Crystal record: BaSr3In4As2P2 (Cm)

This crystal was modelled from SrInP (P4/nmm) by replacing 25% of the Sr by Ba in an ordered pattern, then making a 2 + 2 superlattice of P and As (110) planes ({100} on the underlying tetragonal axes).

Our DFT code relaxed the cell in r2SCAN, with our DFT code's soft PAW datasets, plane waves to 500 eV, Gaussian smearing of 0.1 eV. A copy was also relaxed with the hybrid HSE06 (our DFT code).

Computing times, on virtual CPUs of a shared AMD EPYC server
Method | k-points | One run
r2SCAN (our DFT code) | 4×4×4 | 2.9 min on 4 CPUs
r2SCAN (VASP) | 4×4×4 | not given
HSE06 (our DFT code) | 4×4×4 | 2.5 min on 16 CPUs
HISS (our DFT code) | 4×4×4 | 2.7 min on 16 CPUs
One run is the wall time to compute the 24-atom cell from scratch, at fixed geometry with those k-points, plus any analysis of its bands, orbitals and charges, which differs between methods.

The formation energy's elemental references include orthorhombic P. HSE06 tends to make a metal's bands too wide and its moments too large, so a GGA is often nearer to measurement. The density of states is a broadened average over interpolated bands, and can be 20% or more from the value at the Fermi level itself.

Monoclinic, Cm (No. 8), with a = 18.743 Å, b = 8.906 Å, c = 8.904 Å, β = 90.0°
As 2a (0.5833, 0, 0.750), 2a (0.0888, 0, 0.750), 4b (0.4138, 0.250, 0.500)
P 2a (0.0849, 0, 0.249), 2a (0.5897, 0, 0.249), 4b (0.4125, 0.250, 0.001)
Ba 2a (0.9173, 0, 0.754), 2a (0.4193, 0, 0.246)
Sr 2a (0.4172, 0, 0.755), 2a (0.9196, 0, 0.246), 4b (0.0813, 1/4, 0.004), 4b (0.0833, 1/4, 0.495)
In 2a (0.7190, 0, 0.752), 2a (0.2169, 0, 0.248), 2a (0.2237, 0, 0.752), 2a (0.7209, 0, 0.248), 4b (0.2807, 0.250, 0.002), 4b (0.2782, 0.250, 0.498)

At 0 K, the machine-learned potential PET-MAD-S 1.6 finds no imaginary vibration at the zone centre.

Property | Method and value
Formation energy (eV/atom) | r2SCAN gives −0.876, HSE06 gives −0.784
Volume per atom (Å³) | r2SCAN gives 30.97, HSE06 gives 31.13
Density of states within 0.4 eV of E_F (states/eV per atom) | r2SCAN gives 0.25, HSE06 gives 0.19

It has no band gap in r2SCAN, and the states at the Fermi level are mainly In p, As p and P p. It has none in HSE06 or HISS either. With 5×5×5 k-points in place of 4×4×4, r2SCAN gives a density of states within 0.4 eV of E_F of 0.28 states/eV per atom.